Relaxed structures from a DFT study of interstitial Na in ZrO2 (Pca21)

They can include metastable forms and reference structures, such as a clean host or a free molecule. Learned potentials proposed many of the starting structures, and made any amorphous part.

A periodic cell (NaO64Zr32, charge +1), relaxed in HSE06:
97
Lattice="10.5722 0 0 5.2861 -10.1442 0 5.2861 0 -10.1948" pbc="T T T"
Zr 16.22 -8.974 -10.177
Zr 10.695 -8.919 -10.165
Zr 18.672 -6.222 -10.182
Zr 10.737 -3.852 -10.172
Zr 16.044 -3.868 -10.184
Zr 13.437 -1.201 -10.174
Zr 8.121 -1.288 -10.131
Na 13.598 -8.734 -9.946
O 14.841 -10.038 -8.908
O 20.027 -9.977 -8.884
O 12.012 -5.204 -8.903
O 17.294 -5.219 -8.899
O 9.371 -4.885 -8.902
O 14.655 -4.872 -8.915
O 6.877 -0.053 -8.894
O 12.139 -0.134 -8.903
O 11.311 -7.895 -8.378
O 16.631 -7.907 -8.398
O 8.679 -7.273 -8.406
O 13.893 -7.26 -8.394
O 6.076 -2.798 -8.435
O 11.339 -2.836 -8.395
O 8.698 -2.245 -8.383
O 13.981 -2.206 -8.367
Zr 15.683 -6.266 -7.657
Zr 18.389 -8.926 -7.603
Zr 10.414 -6.244 -7.628
Zr 7.772 -3.9 -7.616
Zr 13.068 -3.859 -7.613
Zr 5.159 -1.182 -7.612
Zr 10.453 -1.197 -7.608
Zr 13.045 -8.871 -7.402
O 6.479 -5.255 -6.356
O 14.438 -4.89 -6.35
O 11.79 -0.169 -6.357
O 9.136 -9.971 -6.336
O 14.411 -10.006 -6.332
O 11.79 -5.246 -6.348
O 9.133 -4.896 -6.346
O 6.471 -0.135 -6.327
O 9.832 -7.291 -5.858
O 15.054 -7.348 -5.932
O 7.194 -7.928 -5.838
O 7.2 -2.859 -5.846
O 12.493 -2.866 -5.831
O 4.572 -2.209 -5.846
O 9.851 -2.223 -5.817
O 12.445 -7.911 -5.723
Zr 16.017 -8.964 -5.111
Zr 8.095 -6.253 -5.079
Zr 13.406 -6.209 -5.053
Zr 5.455 -3.886 -5.08
Zr 10.733 -3.891 -5.064
Zr 8.097 -1.212 -5.054
Zr 13.387 -1.203 -5.088
Zr 10.686 -8.947 -5.034
O 9.343 -9.977 -3.799
O 14.659 -9.961 -3.801
O 12.018 -5.252 -3.796
O 6.742 -5.235 -3.801
O 9.374 -4.906 -3.798
O 14.682 -4.916 -3.801
O 6.719 -0.17 -3.804
O 11.999 -0.192 -3.814
O 6.005 -7.924 -3.38
O 8.682 -7.3 -3.323
O 13.967 -7.275 -3.292
O 11.306 -2.863 -3.274
O 6.033 -2.839 -3.3
O 3.39 -2.227 -3.305
O 8.674 -2.186 -3.272
O 11.284 -7.96 -3.225
Zr 7.731 -8.953 -2.607
Zr 13.084 -8.961 -2.564
Zr 7.764 -3.847 -2.552
Zr 5.164 -6.285 -2.501
Zr 10.408 -6.28 -2.51
Zr 13.064 -3.893 -2.547
Zr 5.121 -1.173 -2.534
Zr 10.438 -1.168 -2.524
O 9.116 -9.981 -1.27
O 6.488 -5.153 -1.265
O 3.852 -4.881 -1.256
O 9.154 -4.859 -1.271
O 6.544 -0.202 -1.263
O 14.439 -9.943 -1.246
O 11.777 -5.252 -1.247
O 1.21 -0.097 -1.238
O 7.067 -7.706 -0.949
O 12.532 -7.919 -0.762
O 1.94 -2.873 -0.76
O 4.537 -7.252 -0.732
O 9.81 -7.302 -0.686
O 7.244 -2.855 -0.721
O 4.581 -2.2 -0.75
O 9.898 -2.183 -0.732
Zr 8.062 -6.087 -0.025

A periodic cell (NaO64Zr32, atomic moments summing to 0.7 μB), relaxed in HSE06:
97
Lattice="10.5722 0 0 5.2861 -10.1442 0 5.2861 0 -10.1948" pbc="T T T"
Zr 10.716 -8.97 -10.163
Zr 16.024 -8.965 -10.193
Zr 18.651 -6.265 -10.191
Zr 13.38 -1.199 -10.187
Zr 8.101 -1.125 -10.155
Zr 15.93 -3.923 -10.095
O 14.673 -9.991 -8.916
O 19.922 -9.984 -8.911
O 11.978 -5.282 -8.94
O 17.244 -5.311 -8.891
O 9.339 -4.886 -8.923
O 14.586 -4.938 -8.884
O 6.691 -0.199 -8.883
O 12.017 -0.182 -8.913
O 11.272 -2.866 -8.496
O 11.291 -7.951 -8.366
O 16.58 -7.949 -8.382
O 8.655 -7.264 -8.387
O 13.942 -7.323 -8.408
O 13.941 -2.235 -8.426
O 8.67 -2.181 -8.308
O 5.906 -2.977 -8.179
Zr 18.328 -8.934 -7.67
Zr 7.762 -3.89 -7.686
Zr 13.004 -3.899 -7.689
Zr 13.055 -8.986 -7.647
Zr 15.678 -6.277 -7.624
Zr 10.412 -6.244 -7.649
Zr 5.109 -1.217 -7.61
Zr 10.439 -1.228 -7.608
O 14.426 -9.973 -6.366
O 9.162 -9.935 -6.39
O 6.527 -5.299 -6.359
O 11.746 -5.168 -6.395
O 9.134 -4.881 -6.359
O 14.365 -4.912 -6.353
O 11.78 -0.107 -6.374
O 6.495 -0.203 -6.344
O 12.382 -2.685 -6.019
O 12.515 -7.971 -5.856
O 15.155 -7.314 -5.864
O 7.252 -7.947 -5.825
O 9.898 -7.256 -5.838
O 7.277 -2.884 -5.83
O 4.524 -2.232 -5.795
O 9.866 -2.179 -5.787
Zr 16.032 -8.951 -5.084
Zr 10.762 -8.941 -5.099
Zr 8.134 -6.281 -5.082
Zr 5.612 -3.909 -5.114
Zr 10.697 -3.896 -5.071
Zr 8.115 -1.18 -5.093
Zr 13.373 -1.042 -5.141
Zr 13.399 -6.377 -5.02
Na 13.504 -3.731 -4.684
O 12.046 -5.265 -3.877
O 14.886 -5.064 -3.895
O 14.665 -9.972 -3.814
O 9.376 -9.917 -3.842
O 6.857 -5.216 -3.814
O 9.427 -4.885 -3.791
O 6.726 -0.179 -3.81
O 12.026 -0.153 -3.81
O 3.395 -2.132 -3.383
O 6.062 -7.928 -3.308
O 11.345 -7.922 -3.31
O 13.983 -7.35 -3.282
O 8.707 -7.266 -3.267
O 6.055 -2.857 -3.312
O 8.697 -2.209 -3.292
O 11.393 -2.848 -3.207
Zr 5.119 -1.18 -2.6
Zr 13.057 -8.995 -2.527
Zr 7.8 -8.936 -2.536
Zr 5.17 -6.285 -2.533
Zr 10.511 -6.209 -2.547
Zr 7.814 -3.871 -2.528
Zr 10.433 -1.186 -2.539
Zr 13.136 -3.472 -2.007
O 9.19 -9.953 -1.283
O 14.419 -9.986 -1.26
O 6.528 -5.272 -1.28
O 3.878 -4.947 -1.264
O 6.484 -0.21 -1.26
O 11.795 -5.157 -1.232
O 9.148 -4.904 -1.249
O 1.202 -0.166 -1.244
O 4.388 -2.38 -0.925
O 12.493 -7.944 -0.751
O 7.176 -2.869 -0.755
O 7.22 -7.964 -0.734
O 4.563 -7.299 -0.72
O 9.891 -7.261 -0.734
O 9.864 -2.222 -0.738
O 1.875 -2.938 -0.209
Zr 8.111 -6.298 -0.012
Zr 5.455 -3.937 -0.037

A periodic cell (NaO64Zr32, charge -1), relaxed in HSE06:
97
Lattice="10.5722 0 0 5.2861 -10.1442 0 5.2861 0 -10.1948" pbc="T T T"
Zr 18.685 -6.286 -10.186
Zr 13.441 -1.156 -10.155
Zr 7.998 -1.256 -10.106
O 19.795 -9.792 -9.058
O 9.361 -4.873 -8.956
O 14.67 -4.855 -8.962
O 12.086 -10.091 -8.945
O 14.681 -9.965 -8.889
O 12.048 -5.164 -8.946
O 17.266 -5.243 -8.939
O 11.967 -0.238 -8.908
O 6.281 -2.65 -8.783
O 11.428 -7.681 -8.61
O 16.587 -7.93 -8.41
O 14.012 -7.24 -8.437
O 11.34 -2.869 -8.379
O 8.695 -2.214 -8.356
O 8.676 -7.256 -8.339
O 14.072 -2.209 -8.345
Zr 18.23 -8.996 -7.666
Zr 13.181 -8.898 -7.667
Zr 15.724 -6.177 -7.67
Zr 10.431 -6.138 -7.7
Zr 13.102 -3.874 -7.656
Zr 7.671 -3.897 -7.642
Zr 10.409 -1.217 -7.647
Na 10.374 -9.01 -7.508
Zr 5.282 -1.728 -7.262
O 9.052 -10.093 -6.351
O 14.419 -9.959 -6.375
O 11.79 -5.24 -6.396
O 14.397 -4.977 -6.366
O 9.165 -4.871 -6.381
O 11.723 -0.173 -6.362
O 6.623 -5.398 -6.347
O 6.467 -0.142 -6.322
O 7.109 -2.724 -5.975
O 12.492 -7.947 -5.874
O 9.91 -7.348 -5.913
O 15.14 -7.298 -5.885
O 12.498 -2.873 -5.86
O 7.229 -7.997 -5.818
O 9.832 -2.197 -5.826
O 4.509 -2.221 -5.461
Zr 5.466 -3.985 -5.162
Zr 16.018 -8.933 -5.092
Zr 8.148 -6.301 -5.131
Zr 13.361 -6.298 -5.102
Zr 10.73 -3.888 -5.125
Zr 8.087 -1.134 -5.114
Zr 13.324 -1.193 -5.05
Zr 10.739 -8.969 -4.919
O 9.36 -9.987 -3.758
O 14.645 -9.977 -3.841
O 6.755 -5.279 -3.829
O 11.982 -5.286 -3.85
O 9.365 -4.917 -3.842
O 14.634 -4.928 -3.839
O 6.73 -0.183 -3.776
O 11.983 -0.179 -3.802
O 8.716 -7.348 -3.36
O 8.635 -2.225 -3.355
O 6.011 -7.943 -3.299
O 11.332 -7.939 -3.253
O 13.948 -7.311 -3.319
O 11.281 -2.895 -3.343
O 6.003 -2.908 -3.25
O 3.304 -2.178 -3.18
Zr 5.129 -6.252 -2.566
Zr 10.386 -6.244 -2.551
Zr 7.749 -3.874 -2.554
Zr 13.065 -3.921 -2.592
Zr 10.398 -1.221 -2.591
Zr 7.779 -8.988 -2.543
Zr 13.077 -8.972 -2.514
Zr 5.093 -1.259 -2.499
O 14.438 -10.018 -1.329
O 11.786 -5.277 -1.294
O 6.478 -5.245 -1.275
O 3.847 -4.915 -1.288
O 9.114 -4.939 -1.304
O 1.179 -0.212 -1.277
O 6.485 -0.174 -1.256
O 9.089 -9.992 -1.219
O 7.208 -7.907 -0.858
O 12.507 -2.886 -0.875
O 4.536 -7.294 -0.798
O 9.841 -7.3 -0.774
O 9.817 -2.246 -0.826
O 12.502 -7.957 -0.725
O 7.215 -2.85 -0.732
O 4.552 -2.193 -0.684
Zr 5.472 -8.961 -0.088
Zr 10.768 -3.877 -0.079
Zr 10.707 -8.982 -0.015
Zr 8.066 -6.271 -0.007
Zr 5.474 -3.857 -0.012

A periodic cell (NaO64Zr32, atomic moments summing to 0.7 μB), relaxed in HSE06:
97
Lattice="10.5722 0 0 5.2861 -10.1442 0 5.2861 0 -10.1948" pbc="T T T"
Zr 16.213 -8.976 -10.19
Zr 18.671 -6.215 -10.193
Zr 16.038 -3.875 -10.178
Zr 10.739 -3.842 -10.175
Zr 13.433 -1.193 -10.184
Zr 8.13 -1.286 -10.133
Na 13.584 -8.743 -9.876
O 14.875 -10.122 -9
O 20.022 -9.95 -8.903
O 12.017 -5.164 -8.906
O 17.289 -5.233 -8.905
O 9.369 -4.878 -8.91
O 14.652 -4.861 -8.913
O 6.82 -0.078 -8.879
O 12.158 -0.124 -8.907
O 11.322 -7.808 -8.507
O 16.615 -7.934 -8.384
O 8.666 -7.257 -8.409
O 13.881 -7.234 -8.358
O 6.061 -2.823 -8.411
O 11.339 -2.822 -8.396
O 8.683 -2.25 -8.378
O 13.986 -2.19 -8.373
Zr 15.661 -6.288 -7.659
Zr 18.402 -8.922 -7.611
Zr 10.405 -6.225 -7.639
Zr 7.763 -3.906 -7.615
Zr 13.079 -3.847 -7.617
Zr 5.174 -1.16 -7.629
Zr 10.452 -1.182 -7.616
Zr 12.866 -8.858 -7.334
O 9.156 -9.991 -6.366
O 14.433 -9.981 -6.367
O 6.491 -5.277 -6.362
O 11.801 -5.259 -6.351
O 9.148 -4.886 -6.352
O 14.451 -4.875 -6.357
O 11.81 -0.179 -6.367
O 6.547 -0.315 -6.247
O 9.831 -7.273 -5.882
O 15.097 -7.3 -5.879
O 7.212 -7.946 -5.83
O 7.237 -2.92 -5.808
O 12.496 -2.876 -5.828
O 4.573 -2.223 -5.85
O 9.863 -2.218 -5.814
O 12.493 -7.925 -5.587
Zr 10.718 -8.961 -5.077
Zr 16.011 -8.967 -5.132
Zr 8.103 -6.257 -5.089
Zr 5.473 -3.887 -5.092
Zr 10.738 -3.896 -5.069
Zr 8.116 -1.203 -5.073
Zr 13.397 -1.202 -5.099
Zr 13.425 -6.19 -5.042
O 9.331 -9.985 -3.826
O 14.654 -9.958 -3.817
O 6.743 -5.246 -3.798
O 12.02 -5.246 -3.792
O 9.378 -4.906 -3.799
O 14.686 -4.903 -3.802
O 6.721 -0.177 -3.781
O 11.992 -0.199 -3.826
O 5.996 -7.938 -3.374
O 8.675 -7.295 -3.327
O 13.965 -7.25 -3.261
O 11.303 -2.865 -3.271
O 6.024 -2.844 -3.291
O 3.382 -2.223 -3.306
O 8.678 -2.187 -3.258
O 11.272 -7.959 -3.192
Zr 7.74 -8.959 -2.615
Zr 13.07 -8.947 -2.577
Zr 7.763 -3.851 -2.556
Zr 5.119 -1.159 -2.55
Zr 5.17 -6.286 -2.513
Zr 10.4 -6.29 -2.502
Zr 13.066 -3.885 -2.544
Zr 10.437 -1.166 -2.535
O 9.107 -9.967 -1.284
O 14.434 -9.945 -1.267
O 6.482 -5.158 -1.258
O 3.853 -4.875 -1.261
O 9.14 -4.862 -1.264
O 6.542 -0.207 -1.26
O 11.775 -5.252 -1.249
O 1.213 -0.107 -1.246
O 7.097 -7.724 -0.954
O 4.571 -2.206 -0.771
O 12.545 -7.923 -0.75
O 9.817 -7.296 -0.666
O 4.538 -7.248 -0.749
O 1.941 -2.882 -0.748
O 7.242 -2.85 -0.726
O 9.904 -2.179 -0.727
Zr 5.405 -8.917 -0.007
Zr 8.055 -6.098 -0.003

A periodic cell (NaO64Zr32, charge +1), relaxed in DD-RSH-CAM:
97
Lattice="10.5722 0 0 5.2861 -10.1442 0 5.2861 0 -10.1948" pbc="T T T"
Zr 16.226 -8.964 -10.173
Zr 10.692 -8.926 -10.162
Zr 18.675 -6.227 -10.174
Zr 10.736 -3.853 -10.158
Zr 16.042 -3.873 -10.177
Zr 13.43 -1.207 -10.167
Zr 8.124 -1.297 -10.131
Na 13.607 -8.747 -9.953
O 14.861 -10.054 -8.925
O 20.045 -9.993 -8.879
O 12.028 -5.195 -8.899
O 17.31 -5.212 -8.894
O 9.387 -4.901 -8.896
O 14.668 -4.889 -8.911
O 12.161 -0.114 -8.904
O 6.897 -0.044 -8.898
O 6.078 -2.789 -8.45
O 11.313 -7.888 -8.393
O 16.64 -7.9 -8.406
O 8.688 -7.287 -8.419
O 13.901 -7.274 -8.398
O 11.34 -2.829 -8.397
O 8.701 -2.251 -8.392
O 13.985 -2.215 -8.372
Zr 18.393 -8.92 -7.591
Zr 15.683 -6.272 -7.646
Zr 10.415 -6.248 -7.62
Zr 7.773 -3.894 -7.612
Zr 13.065 -3.857 -7.605
Zr 5.159 -1.191 -7.601
Zr 10.452 -1.199 -7.605
Zr 13.032 -8.868 -7.401
O 6.463 -5.237 -6.353
O 11.771 -0.154 -6.357
O 9.12 -9.983 -6.33
O 14.394 -10.003 -6.331
O 11.771 -5.23 -6.34
O 9.117 -4.904 -6.342
O 14.423 -4.899 -6.343
O 6.454 -0.122 -6.326
O 15.053 -7.351 -5.937
O 9.821 -7.296 -5.872
O 7.193 -2.847 -5.857
O 4.564 -2.218 -5.851
O 7.186 -7.917 -5.847
O 12.487 -2.852 -5.84
O 9.845 -2.22 -5.819
O 12.433 -7.896 -5.748
Zr 16.011 -8.953 -5.104
Zr 8.093 -6.254 -5.071
Zr 5.456 -3.881 -5.068
Zr 10.734 -3.882 -5.056
Zr 13.384 -1.204 -5.079
Zr 10.684 -8.938 -5.032
Zr 13.403 -6.215 -5.045
Zr 8.094 -1.212 -5.049
O 9.359 -9.983 -3.798
O 14.671 -9.972 -3.794
O 6.758 -5.224 -3.796
O 12.038 -5.234 -3.79
O 9.396 -4.915 -3.794
O 14.696 -4.925 -3.798
O 6.733 -0.156 -3.804
O 12.012 -0.173 -3.815
O 6.015 -7.914 -3.387
O 8.688 -7.308 -3.34
O 13.974 -7.285 -3.302
O 11.314 -2.851 -3.28
O 6.038 -2.83 -3.303
O 3.396 -2.23 -3.316
O 8.68 -2.196 -3.28
O 11.298 -7.939 -3.248
Zr 13.085 -8.958 -2.557
Zr 7.736 -8.949 -2.6
Zr 5.167 -6.287 -2.497
Zr 10.407 -6.283 -2.5
Zr 13.069 -3.884 -2.538
Zr 7.763 -3.847 -2.542
Zr 5.119 -1.173 -2.524
Zr 10.439 -1.171 -2.516
O 9.091 -10.002 -1.277
O 6.476 -5.151 -1.255
O 3.84 -4.899 -1.254
O 9.134 -4.876 -1.269
O 6.528 -0.185 -1.263
O 14.421 -9.962 -1.24
O 11.767 -5.24 -1.244
O 1.186 -0.085 -1.243
O 7.081 -7.712 -0.944
O 12.53 -7.91 -0.773
O 1.929 -2.864 -0.77
O 4.571 -2.22 -0.761
O 4.534 -7.269 -0.746
O 9.817 -7.309 -0.697
O 7.234 -2.849 -0.726
O 9.885 -2.199 -0.741
Zr 8.064 -6.095 -0.016

A periodic cell (NaO64Zr32, atomic moments summing to 0.7 μB), relaxed in DD-RSH-CAM:
97
Lattice="10.5722 0 0 5.2861 -10.1442 0 5.2861 0 -10.1948" pbc="T T T"
Zr 10.718 -8.963 -10.155
Zr 16.022 -8.956 -10.185
Zr 18.649 -6.264 -10.187
Zr 13.379 -1.199 -10.177
Zr 8.098 -1.123 -10.153
Zr 15.927 -3.915 -10.084
O 11.991 -5.264 -8.954
O 14.683 -9.998 -8.92
O 19.94 -9.991 -8.908
O 17.26 -5.293 -8.884
O 9.35 -4.898 -8.919
O 14.6 -4.943 -8.876
O 6.708 -0.182 -8.876
O 12.031 -0.167 -8.909
O 11.28 -2.851 -8.499
O 11.297 -7.938 -8.376
O 16.585 -7.938 -8.388
O 8.656 -7.275 -8.401
O 13.945 -7.328 -8.423
O 13.949 -2.242 -8.44
O 8.679 -2.194 -8.328
O 5.921 -2.958 -8.188
Zr 18.328 -8.932 -7.659
Zr 7.764 -3.884 -7.673
Zr 13.005 -3.897 -7.684
Zr 13.056 -8.981 -7.641
Zr 15.676 -6.276 -7.617
Zr 10.408 -6.249 -7.644
Zr 5.108 -1.218 -7.597
Zr 10.429 -1.226 -7.609
O 9.142 -9.956 -6.392
O 14.409 -9.988 -6.365
O 6.506 -5.284 -6.354
O 11.712 -5.147 -6.419
O 14.336 -4.935 -6.353
O 11.766 -0.11 -6.368
O 9.117 -4.896 -6.349
O 6.479 -0.186 -6.337
O 12.394 -2.694 -6.01
O 12.504 -7.956 -5.87
O 15.142 -7.335 -5.884
O 7.239 -7.941 -5.83
O 9.888 -7.272 -5.849
O 7.275 -2.873 -5.833
O 4.528 -2.243 -5.802
O 9.86 -2.195 -5.805
Zr 16.03 -8.953 -5.078
Zr 10.758 -8.941 -5.089
Zr 8.133 -6.288 -5.074
Zr 5.62 -3.902 -5.098
Zr 10.698 -3.898 -5.068
Zr 8.117 -1.182 -5.083
Zr 13.37 -1.055 -5.133
Zr 13.406 -6.388 -5.008
Na 13.512 -3.752 -4.683
O 12.05 -5.266 -3.892
O 14.906 -5.085 -3.9
O 14.682 -9.987 -3.812
O 9.389 -9.942 -3.846
O 6.877 -5.205 -3.813
O 9.447 -4.899 -3.782
O 6.742 -0.171 -3.803
O 12.042 -0.144 -3.804
O 3.413 -2.155 -3.394
O 6.068 -7.92 -3.32
O 11.349 -7.921 -3.319
O 13.992 -7.365 -3.289
O 8.715 -7.281 -3.275
O 6.066 -2.85 -3.317
O 8.707 -2.219 -3.299
O 11.402 -2.842 -3.21
Zr 5.124 -1.185 -2.593
Zr 13.057 -8.993 -2.519
Zr 7.801 -8.934 -2.528
Zr 5.171 -6.292 -2.525
Zr 10.516 -6.217 -2.541
Zr 7.818 -3.871 -2.521
Zr 10.433 -1.189 -2.531
Zr 13.134 -3.454 -1.997
O 9.178 -9.961 -1.286
O 14.405 -9.992 -1.254
O 6.512 -5.254 -1.287
O 3.866 -4.942 -1.26
O 6.47 -0.19 -1.254
O 11.78 -5.143 -1.228
O 9.134 -4.913 -1.241
O 1.187 -0.154 -1.236
O 4.392 -2.376 -0.924
O 12.484 -7.927 -0.765
O 7.17 -2.855 -0.767
O 7.211 -7.947 -0.749
O 4.558 -7.3 -0.723
O 9.882 -7.271 -0.745
O 9.853 -2.228 -0.747
O 1.857 -2.92 -0.219
Zr 8.109 -6.298 -0.007
Zr 5.456 -3.93 -0.031

A periodic cell (NaO64Zr32, charge -1), relaxed in DD-RSH-CAM:
97
Lattice="10.5722 0 0 5.2861 -10.1442 0 5.2861 0 -10.1948" pbc="T T T"
Zr 18.687 -6.288 -10.178
Zr 8 -1.259 -10.095
Zr 13.445 -1.156 -10.142
O 19.811 -9.808 -9.052
O 12.062 -5.166 -8.951
O 9.379 -4.898 -8.965
O 14.684 -4.875 -8.969
O 12.109 -10.086 -8.949
O 14.701 -9.977 -8.877
O 17.275 -5.234 -8.937
O 11.983 -0.232 -8.896
O 6.286 -2.648 -8.781
O 11.412 -7.692 -8.608
O 14.018 -7.263 -8.468
O 16.591 -7.926 -8.415
O 11.343 -2.867 -8.385
O 8.701 -2.222 -8.36
O 8.676 -7.27 -8.349
O 14.086 -2.228 -8.347
Zr 18.231 -8.995 -7.653
Zr 13.187 -8.9 -7.662
Zr 10.433 -6.154 -7.694
Zr 15.721 -6.191 -7.665
Zr 13.096 -3.878 -7.653
Zr 7.673 -3.893 -7.634
Zr 10.41 -1.223 -7.634
Na 10.374 -9.032 -7.496
Zr 5.278 -1.736 -7.252
O 14.402 -9.974 -6.371
O 11.781 -5.229 -6.402
O 14.387 -4.989 -6.372
O 9.154 -4.888 -6.389
O 11.704 -0.16 -6.352
O 9.028 -10.104 -6.345
O 6.608 -5.388 -6.344
O 6.454 -0.148 -6.304
O 7.107 -2.726 -5.975
O 12.484 -7.937 -5.89
O 9.898 -7.364 -5.925
O 15.127 -7.313 -5.908
O 12.495 -2.861 -5.878
O 7.215 -7.982 -5.826
O 9.827 -2.21 -5.831
O 4.501 -2.226 -5.461
Zr 5.466 -3.979 -5.151
Zr 16.016 -8.926 -5.083
Zr 8.141 -6.3 -5.127
Zr 13.361 -6.302 -5.1
Zr 10.734 -3.886 -5.124
Zr 8.085 -1.136 -5.103
Zr 13.321 -1.197 -5.039
Zr 10.742 -8.964 -4.909
O 11.999 -5.265 -3.855
O 9.383 -4.924 -3.852
O 14.665 -9.99 -3.841
O 6.767 -5.254 -3.827
O 14.647 -4.936 -3.845
O 6.751 -0.159 -3.765
O 12.002 -0.162 -3.793
O 9.377 -9.993 -3.746
O 8.717 -7.35 -3.37
O 11.295 -2.874 -3.366
O 8.643 -2.231 -3.36
O 6.02 -7.926 -3.31
O 11.342 -7.922 -3.266
O 13.956 -7.32 -3.341
O 6.011 -2.887 -3.247
O 3.316 -2.189 -3.189
Zr 5.127 -6.253 -2.564
Zr 10.385 -6.244 -2.552
Zr 13.065 -3.914 -2.583
Zr 10.404 -1.217 -2.584
Zr 7.783 -8.98 -2.533
Zr 13.079 -8.96 -2.502
Zr 7.746 -3.864 -2.547
Zr 5.091 -1.256 -2.483
O 14.419 -10.028 -1.331
O 11.763 -5.253 -1.3
O 6.462 -5.231 -1.279
O 3.827 -4.929 -1.296
O 9.104 -4.942 -1.317
O 1.16 -0.19 -1.28
O 9.074 -10 -1.204
O 6.468 -0.162 -1.243
O 7.201 -7.893 -0.859
O 12.495 -2.869 -0.883
O 4.528 -7.307 -0.819
O 9.836 -7.306 -0.796
O 9.814 -2.249 -0.833
O 12.497 -7.943 -0.73
O 7.215 -2.846 -0.729
O 4.546 -2.205 -0.689
Zr 5.471 -8.957 -0.075
Zr 10.766 -3.868 -0.073
Zr 10.704 -8.975 -0.004
Zr 8.073 -6.265 -0.012
Zr 5.474 -3.858 -0.001

A periodic cell (NaO64Zr32, atomic moments summing to 0.7 μB), relaxed in DD-RSH-CAM:
97
Lattice="10.5722 0 0 5.2861 -10.1442 0 5.2861 0 -10.1948" pbc="T T T"
Zr 16.22 -8.969 -10.181
Zr 18.673 -6.223 -10.187
Zr 13.34 -6.11 -10.186
Zr 16.037 -3.878 -10.171
Zr 10.739 -3.842 -10.165
Zr 13.433 -1.2 -10.176
Zr 8.133 -1.292 -10.134
Na 13.597 -8.757 -9.881
O 9.61 -0.001 -9.024
O 20.04 -9.971 -8.901
O 12.032 -5.152 -8.901
O 17.306 -5.224 -8.901
O 9.382 -4.893 -8.906
O 14.663 -4.881 -8.91
O 6.835 -0.069 -8.884
O 12.177 -0.11 -8.908
O 11.324 -7.79 -8.521
O 16.623 -7.925 -8.389
O 8.678 -7.274 -8.426
O 13.892 -7.248 -8.369
O 6.064 -2.819 -8.422
O 11.338 -2.814 -8.399
O 8.686 -2.257 -8.386
O 13.989 -2.204 -8.377
Zr 18.404 -8.918 -7.603
Zr 15.659 -6.29 -7.647
Zr 10.403 -6.226 -7.629
Zr 7.762 -3.9 -7.605
Zr 13.076 -3.845 -7.605
Zr 5.173 -1.174 -7.621
Zr 10.45 -1.183 -7.608
Zr 12.855 -8.854 -7.339
O 9.148 -9.997 -6.367
O 14.419 -9.985 -6.366
O 6.475 -5.254 -6.356
O 11.794 -0.162 -6.369
O 11.782 -5.24 -6.343
O 9.132 -4.893 -6.348
O 14.434 -4.886 -6.349
O 6.538 -0.308 -6.249
O 9.819 -7.28 -5.899
O 15.091 -7.303 -5.888
O 4.567 -2.226 -5.855
O 7.204 -7.932 -5.841
O 7.227 -2.9 -5.816
O 12.489 -2.859 -5.833
O 9.855 -2.218 -5.815
O 12.484 -7.91 -5.601
Zr 10.72 -8.951 -5.077
Zr 16.008 -8.958 -5.127
Zr 8.102 -6.256 -5.081
Zr 5.472 -3.878 -5.08
Zr 10.738 -3.884 -5.057
Zr 8.111 -1.199 -5.069
Zr 13.396 -1.199 -5.092
Zr 13.422 -6.193 -5.029
O 9.346 -9.99 -3.83
O 14.665 -9.969 -3.816
O 6.759 -5.23 -3.791
O 12.04 -5.226 -3.784
O 9.396 -4.914 -3.795
O 14.701 -4.914 -3.797
O 6.733 -0.162 -3.779
O 12.003 -0.18 -3.829
O 6.007 -7.924 -3.386
O 8.681 -7.302 -3.343
O 13.976 -7.264 -3.268
O 11.31 -2.854 -3.272
O 6.029 -2.837 -3.291
O 3.388 -2.227 -3.319
O 8.681 -2.197 -3.264
O 11.284 -7.939 -3.213
Zr 7.741 -8.955 -2.612
Zr 13.07 -8.945 -2.569
Zr 5.173 -6.288 -2.507
Zr 10.399 -6.291 -2.497
Zr 13.07 -3.877 -2.533
Zr 7.764 -3.848 -2.542
Zr 5.118 -1.159 -2.546
Zr 10.432 -1.169 -2.528
O 9.085 -9.988 -1.295
O 14.418 -9.963 -1.263
O 3.839 -4.893 -1.257
O 9.122 -4.883 -1.259
O 6.526 -0.192 -1.258
O 1.191 -0.097 -1.252
O 6.472 -5.157 -1.248
O 11.763 -5.243 -1.243
O 7.108 -7.733 -0.952
O 12.54 -7.917 -0.758
O 4.535 -7.267 -0.763
O 1.933 -2.874 -0.752
O 4.562 -2.224 -0.787
O 9.819 -7.309 -0.68
O 7.234 -2.846 -0.726
O 9.893 -2.197 -0.734
Zr 5.404 -8.922 -0.002
